Relaxed structures: CdZnS2

Biaxial strain was applied to CdZnS2 in the (001) plane. Positive strain is tensile. Indices refer to the conventional cell of the ordered crystal (P-4m2). The atoms and the rest of the lattice relaxed, so that the only stress is the imposed one.

CdZnS2 (P-4m2), +0.75% biaxial strain in the (001) plane, relaxed in PBEsol (VASP):
{"group": "P-4m2", "cell": {"a": 3.963, "c": 5.6}, "sites": [["Cd", "1c", 0.5, 0.5, 0.5], ["S", "2g", 0, 0.5, 0.224], ["Zn", "1a", 0, 0, 0]]}

CdZnS2 (P-4m2), +1.5% biaxial strain in the (001) plane, relaxed in PBEsol (VASP):
{"group": "P-4m2", "cell": {"a": 3.993, "c": 5.543}, "sites": [["Cd", "1c", 0.5, 0.5, 0.5], ["S", "2g", 0, 0.5, 0.2238], ["Zn", "1a", 0, 0, 0]]}

CdZnS2 (P-4m2), +2.25% biaxial strain in the (001) plane, relaxed in PBEsol (VASP):
{"group": "P-4m2", "cell": {"a": 4.022, "c": 5.484}, "sites": [["Cd", "1c", 0.5, 0.5, 0.5], ["S", "2g", 0, 0.5, 0.2236], ["Zn", "1a", 0, 0, 0]]}

CdZnS2 (P-4m2), +2.25% biaxial strain in the (001) plane, other dimensions held, relaxed in PBEsol (VASP):
{"group": "P-4m2", "cell": {"a": 4.022, "c": 5.655}, "sites": [["Cd", "1c", 0.5, 0.5, 0.5], ["S", "2g", 0, 0.5, 0.2244], ["Zn", "1a", 0, 0, 0]]}
